Relaxed structures: MgS

The crystal structure of MgS was changed from zinc blende to wurtzite, rocksalt or NiAs type. The composition was held, and the atoms and the lattice relaxed within each structure's symmetry.

MgS (F-43m), relaxed in MS1 (VASP):
{"group": "F-43m", "cell": {"a": 5.671}, "sites": [["Mg", "4a", 0, 0, 0], ["S", "4d", 0.25, 0.25, 0.75]]}

MgS (P63mc), relaxed in HSE06 (our DFT code):
{"group": "P6_3mc", "cell": {"a": 4.031, "c": 6.45}, "sites": [["Mg", "2b", "1/3", "2/3", 0.9975], ["S", "2b", "1/3", "2/3", 0.3785]]}

MgS (P63mc), relaxed in MS1 (VASP):
{"group": "P6_3mc", "cell": {"a": 4.031, "c": 6.478}, "sites": [["Mg", "2b", "1/3", "2/3", 0.9981], ["S", "2b", "1/3", "2/3", 0.3779]]}

MgS (Fm-3m), relaxed in HSE06 (our DFT code):
{"group": "Fm-3m", "cell": {"a": 5.194}, "sites": [["Mg", "4a", 0, 0, 0], ["S", "4b", 0, 0, 0.5]]}

MgS (Fm-3m), relaxed in LDA (Quantum ESPRESSO):
{"group": "Fm-3m", "cell": {"a": 5.132}, "sites": [["Mg", "4a", 0, 0, 0], ["S", "4b", 0, 0, 0.5]]}

MgS (Fm-3m), relaxed in MS1 (VASP):
{"group": "Fm-3m", "cell": {"a": 5.205}, "sites": [["Mg", "4a", 0, 0, 0], ["S", "4b", 0, 0, 0.5]]}

MgS (P63/mmc), relaxed in HSE06 (our DFT code):
{"group": "P6_3/mmc", "cell": {"a": 3.64, "c": 6.138}, "sites": [["Mg", "2a", 0, 0, 0], ["S", "2c", "1/3", "2/3", 0.25]]}

MgS (P63/mmc), relaxed in LDA (Quantum ESPRESSO):
{"group": "P6_3/mmc", "cell": {"a": 3.595, "c": 6.065}, "sites": [["Mg", "2a", 0, 0, 0], ["S", "2c", "1/3", "2/3", 0.25]]}

MgS (P63/mmc), relaxed in MS1 (VASP):
{"group": "P6_3/mmc", "cell": {"a": 3.653, "c": 6.132}, "sites": [["Mg", "2a", 0, 0, 0], ["S", "2c", "1/3", "2/3", 0.25]]}
